Relaxed structures: Ba2S3

Films of Ba2S3 with (110) faces were cut to different thicknesses. Each has the bulk's composition, and bare surfaces. The in-plane lattice was held at the bulk's, and all atoms relaxed.

Ba2S3 (I41md), relaxed in PBE (VASP):
{"group": "I4_1md", "cell": {"a": 6.098, "c": 16.136}, "sites": [["Ba", "4a", 0, 0, 0.2956], ["Ba", "4a", 0, 0, 0.7006], ["S", "4a", 0, 0, 0.5011], ["S", "8b", 0, 0.173, 0.1077]]}

The (110) surface of Ba2S3 (I41md), 4.3 Å film, relaxed in PBE (VASP):
10
Lattice="8.624 0 0 -4.312 8.068 0 0 0 16.6478" pbc="T T F"
S 5.658 2.047 7.283
S 3.829 5.781 7.283
S 0.431 3.914 7.832
Ba -0.071 0.838 7.879
Ba 0.933 6.99 7.879
Ba 3.089 2.956 8.768
Ba -2.227 4.872 8.769
S -1.725 7.948 8.815
S 5.985 1.747 9.365
S 3.502 6.081 9.365

The (110) surface of Ba2S3 (I41md), 6.5 Å film, relaxed in PBE (VASP):
15
Lattice="8.624 0 0 -4.312 8.068 0 0 0 18.8038" pbc="T T F"
S 5.363 6.007 6.784
S 0.095 3.929 7.184
Ba -0.076 0.89 7.323
Ba -0.222 6.916 7.548
S 3.876 6.017 8.273
S 5.719 1.357 8.659
S 2.156 0.537 9.402
Ba 2.156 3.634 9.402
Ba -2.156 4.307 9.402
S 7.217 1.357 10.145
S 0.436 6.017 10.531
Ba 4.534 6.916 11.256
Ba 4.388 0.89 11.481
S 4.217 3.929 11.62
S -1.051 6.007 12.02

The (110) surface of Ba2S3 (I41md), 8.6 Å film, relaxed in PBE (VASP):
20
Lattice="8.624 0 0 -4.312 8.068 0 0 0 20.9598" pbc="T T F"
S 3.894 5.782 6.999
S 0.182 3.875 7.31
Ba -0.092 0.852 7.527
Ba 0.648 6.805 7.597
S 5.675 1.661 8.883
S 2.416 0.007 9.02
S 3.337 6.284 8.965
Ba 2.511 3.329 9.303
Ba -2.136 4.716 9.285
S 7.281 1.794 10.275
S 0.813 5.828 10.685
Ba 4.332 0.682 11.674
Ba 4.667 7.363 11.657
S 4.572 4.041 11.939
S 1.181 2.25 11.995
S -0.792 5.695 12.077
Ba 7.116 2.771 13.363
Ba 2.064 4.886 13.432
S 2.338 7.909 13.649
S 1.738 1.748 13.961
